Magnetic moments of TiV4Zn3 (Ibam)

The starting structure is that of Ti5Ga3 (I4/mcm), with the Ti on one of its sites replaced by V, and Ga replaced by Zn.

Method
VASP relaxed the atoms and the lattice in PBE, with PBE PAW potentials (Ti_pv, V_pv, Zn), a 520 eV cutoff, Gaussian smearing of 0.1 eV and 6×6×6 k-points along the computed cell's own vectors. The spins are collinear and spin–orbit coupling is left out, so no moment has an orbital part. An atom's moment is the part within a sphere round it, so the atoms' moments needn't add up to the cell's. In a test, a search of spin orders like the one below ended with antiparallel spins for three in four known antiferromagnets, and with parallel ones for seven in eight ferromagnets.

Computing times, on virtual CPUs of a shared Intel Xeon server
Method | k-points | Work | Runs | Total CPU time
PBE (VASP) | 6×6×6 | 1 cell of 16 atoms, relaxed | 9 | 25 h
A total includes any relaxation, mostly from another method's geometry, and further runs for band edges, spin states, other properties or references, whose cells and meshes can differ.

A machine-learned potential finds that the relaxed structure, once disturbed, distorts and gains about 16 meV per atom or more. The relaxed crystal lies within 0.1 Å of the higher symmetry I4/mcm. In a test of crystals so near a higher symmetry, about one in twenty had stopped over 1 meV per atom short of its minimum. The PBE formation energy is against the pure elements, each relaxed by the same method, and has no fitted corrections. In a test on known compounds, such values lay typically 0.05 eV per atom from measured enthalpies, and over 0.18 in one case of ten.

Structure
The crystal is orthorhombic (Ibam). Its 16-atom cell in fractional coordinates:
a, b, c = 7.369, 7.369, 7.369 Å; α, β, γ = 95.93°, 95.67°, 142.93°
Ti 0.75 0.25 0.5
Ti 0.25 0.75 0.5
V 0.0744 0.2267 0.3011
V 0.9256 0.7733 0.6989
V 0.5744 0.2733 0.8476
V 0.4256 0.7267 0.1524
V 0.7734 0.0736 0.847
V 0.2266 0.9264 0.153
V 0.7266 0.5736 0.3001
V 0.2734 0.4264 0.6999
Zn 0.1709 0.6715 0.8424
Zn 0.8291 0.3285 0.1576
Zn 0.6709 0.8285 0.4994
Zn 0.3291 0.1715 0.5006
Zn 0.75 0.75 0
Zn 0.25 0.25 0

Spin moments in μB, in the same order of atoms:
PBE: 0.00 0.00 0.13 −0.12 −0.03 0.03 −0.38 0.38 0.40 −0.41 0.00 0.00 0.00 0.00 0.00 0.00

Results
Net spin moment of the 16-atom cell: PBE gives 0.00 μB
Formation energy: PBE gives 0.131 eV/atom
Volume: PBE gives 14.29 Å³ per atom

In PBE the state given has antiparallel spins that cancel, and no gap or one of under 0.1 eV. Its spins started with sizes of 2.5 μB on V. The crystal was first relaxed from a start with parallel spins, and two other patterns of signs were then tried at that geometry. The lower lay 4 meV per atom of V below the first state, so it was relaxed in its turn and is the one given. The first had no atom with a moment of 0.1 μB or more, with a net moment of 0.00 μB for this cell. So small a difference leaves the true order open. The relaxation kept the symmetry of the atoms and their starting spins. Any distortions of under 0.02 Å were then averaged out. The crystal started in the space group I4/mcm and ended in Ibam. That change may belong to this one state at 0 K, and need not be seen in a sample.

As the formation energy is positive, the crystal is unstable against its elements in this method.